Relaxed structures: Zr2WTi2C5

One point defect at a time was put into Zr2WTi2C5: C vacancy (next to 3 Ti and 3 Zr); W vacancy. The perfect cell has 40 atoms. Its lattice was held, and the atoms relaxed.

A neutral C vacancy (next to 3 Ti and 3 Zr) in Zr2WTi2C5 (R3m), 40-atom cell, relaxed in r2SCAN:
{"group": "R3m", "cell": {"a": 6.346, "c": 38.859}, "sites": [["C", "3a", 0, 0, 0.2013], ["C", "3a", 0, 0, 0.399], ["C", "3a", 0, 0, 0.5988], ["C", "3a", 0, 0, 0.8057], ["C", "9b", 0.0005, 0.5002, 0.9949], ["C", "9b", 0.0037, 0.5019, 0.5988], ["C", "9b", 0.1667, 0.3335, 0.5349], ["C", "9b", 0.1668, 0.3336, 0.1393], ["C", "9b", 0.1674, 0.3347, 0.7336], ["Ti", "3a", 0, 0, 0.2971], ["Ti", "3a", 0, 0, 0.9016], ["Ti", "9b", 0.0029, 0.5015, 0.8993], ["Ti", "9b", 0.0164, 0.5082, 0.2949], ["W", "3a", 0, 0, 0.5034], ["W", "9b", 0.0055, 0.5028, 0.5041], ["Zr", "3a", 0, 0, 0.1019], ["Zr", "3a", 0, 0, 0.6967], ["Zr", "9b", 0.1671, 0.3342, 0.4353], ["Zr", "9b", 0.1692, 0.3384, 0.0314]]}

A neutral C vacancy (next to 3 Ti and 3 Zr) in Zr2WTi2C5 (R3m), 40-atom cell, relaxed in PBEsol:
{"group": "R3m", "cell": {"a": 6.298, "c": 38.576}, "sites": [["C", "3a", 0, 0, 0.2016], ["C", "3a", 0, 0, 0.3989], ["C", "3a", 0, 0, 0.5986], ["C", "3a", 0, 0, 0.8057], ["C", "9b", 0.0001, 0.5001, 0.8059], ["C", "9b", 0.0004, 0.5002, 0.9947], ["C", "9b", 0.0033, 0.5017, 0.5989], ["C", "9b", 0.1667, 0.3334, 0.5351], ["C", "9b", 0.1673, 0.3346, 0.7335], ["Ti", "3a", 0, 0, 0.297], ["Ti", "3a", 0, 0, 0.9013], ["Ti", "9b", 0.0028, 0.5014, 0.8996], ["Ti", "9b", 0.0155, 0.5077, 0.295], ["W", "3a", 0, 0, 0.5037], ["W", "9b", 0.0027, 0.5013, 0.5041], ["Zr", "3a", 0, 0, 0.1018], ["Zr", "3a", 0, 0, 0.6967], ["Zr", "9b", 0.1669, 0.3339, 0.4353], ["Zr", "9b", 0.169, 0.3381, 0.0313]]}

A neutral W vacancy in Zr2WTi2C5 (R3m), 40-atom cell, relaxed in r2SCAN:
{"group": "R3m", "cell": {"a": 6.346, "c": 38.859}, "sites": [["C", "3a", 0, 0, 0.2013], ["C", "3a", 0, 0, 0.4009], ["C", "3a", 0, 0, 0.5972], ["C", "3a", 0, 0, 0.8057], ["C", "3a", 0, 0, 0.9948], ["C", "9b", 0.0014, 0.5007, 0.4004], ["C", "9b", 0.0153, 0.5077, 0.8057], ["C", "9b", 0.167, 0.334, 0.3282], ["C", "9b", 0.1672, 0.3344, 0.9316], ["C", "9b", 0.174, 0.3481, 0.5348], ["Ti", "3a", 0, 0, 0.296], ["Ti", "3a", 0, 0, 0.901], ["Ti", "9b", 0.0003, 0.5002, 0.2963], ["Ti", "9b", 0.169, 0.3381, 0.2322], ["W", "9b", 0.1675, 0.335, 0.8369], ["Zr", "3a", 0, 0, 0.1007], ["Zr", "3a", 0, 0, 0.6974], ["Zr", "9b", 0.0024, 0.5012, 0.1036], ["Zr", "9b", 0.167, 0.334, 0.0306]]}

A neutral W vacancy in Zr2WTi2C5 (R3m), 40-atom cell, relaxed in PBEsol:
{"group": "R3m", "cell": {"a": 6.298, "c": 38.576}, "sites": [["C", "3a", 0, 0, 0.2017], ["C", "3a", 0, 0, 0.4007], ["C", "3a", 0, 0, 0.5974], ["C", "3a", 0, 0, 0.8057], ["C", "3a", 0, 0, 0.9946], ["C", "9b", 0.0014, 0.5007, 0.4003], ["C", "9b", 0.0134, 0.5067, 0.8058], ["C", "9b", 0.1669, 0.3338, 0.328], ["C", "9b", 0.167, 0.334, 0.9315], ["C", "9b", 0.1728, 0.3455, 0.5348], ["Ti", "3a", 0, 0, 0.2961], ["Ti", "3a", 0, 0, 0.9012], ["Ti", "9b", 0.0007, 0.5003, 0.2963], ["Ti", "9b", 0.1686, 0.3371, 0.2324], ["W", "9b", 0.1672, 0.3343, 0.837], ["Zr", "3a", 0, 0, 0.1008], ["Zr", "3a", 0, 0, 0.6973], ["Zr", "9b", 0.0021, 0.501, 0.1035], ["Zr", "9b", 0.167, 0.3339, 0.0306]]}
